Computed properties of LiAuO2 (Cmcm)

This crystal was derived from NaAuO2 (Cmcm) by replacing Na by Li.

Structure relaxed by r2SCAN in the program VASP. Also run on that structure: the hybrid HSE06 (VASP). Relaxed separately: PBEsol (VASP).

Computing times, on virtual CPUs of a shared Intel Xeon server
Method | k-points | One run
r2SCAN (VASP) | 7×7×4 | 3.5 min on 1 CPU
PBEsol (VASP) | 7×7×4 | 63 s on 1 CPU
revTPSS (VASP) | 7×7×4 | 3.9 min on 1 CPU
HSE06 (VASP) | 4×4×2 | 5 min on 4 CPUs
DD-r2SCANH (VASP) | 4×4×2 | 6.4 min on 4 CPUs
HSE06+BSE (VASP) | 8×8×4 | 20 min on 16 CPUs
One run is the wall time to compute the 8-atom cell from scratch, at fixed geometry with those k-points, plus any analysis of its bands, orbitals and charges, which differs between methods. One run of DD-r2SCANH (VASP) leaves out the run for its permittivity. The time of a method with +BSE in its name includes its semilocal bands and screening, but not the run whose gap it borrows.

A machine-learned potential finds that this structure, once disturbed, distorts and gains at least 98 meV per atom.

Property | r2SCAN | HSE06 | PBEsol
Band gap (eV) | 1.22 | 2.57 | 0.84
Formation energy (eV/atom) | −0.877 | n/a | −0.822
Volume per atom (Å³) | 12.44 | n/a | 12.40
Harmonic-mean electron mass (m_e) | 0.879 | n/a | 0.837
Long-wavelength refractive index | n/a | n/a | 2.26
Highest TO phonon at Γ (cm⁻¹) | n/a | n/a | 601

In r2SCAN the gap is indirect; the valence edge is mainly O p and Au d; the conduction edge is mainly Au d and O p. AK13 in the program VASP disagrees on the harmonic-mean electron mass, giving 1.349 m_e. Excitons were added by the Bethe-Salpeter equation (HSE06+BSE, in VASP), on r2SCAN bands moved rigidly to the gap of HSE06. In tests, such excitons' binding energies lay 10 to 90% above those of published calculations. The ions are held still. In a polar crystal their screening weakens the real binding, at times severalfold if it is well under 1 eV. In HSE06+BSE, the lowest direct exciton's binding energy is 1.19 eV. The binding energy counts from the smallest direct gap, and that exciton is dark or weak.

At 0 K, PBEsol finds it unstable against strain.

The crystal is orthorhombic (Cmcm). Its primitive cell in extended XYZ format, in Å:
8
Lattice="1.6325 -5.3098 0 1.6325 5.3098 0 0 0 5.7384" pbc="T T T"
O 1.632 -1.411 2.915
O 1.632 1.411 2.824
O 1.632 1.411 0.045
O 1.632 -1.411 5.693
Li 1.632 -2.944 1.435
Li 1.632 2.944 4.304
Au 1.632 -0.038 1.435
Au 1.632 0.038 4.304

Li has 6 O at 2.13 to 2.35 Å; Au has 4 O at 2.01 to 2.02 Å.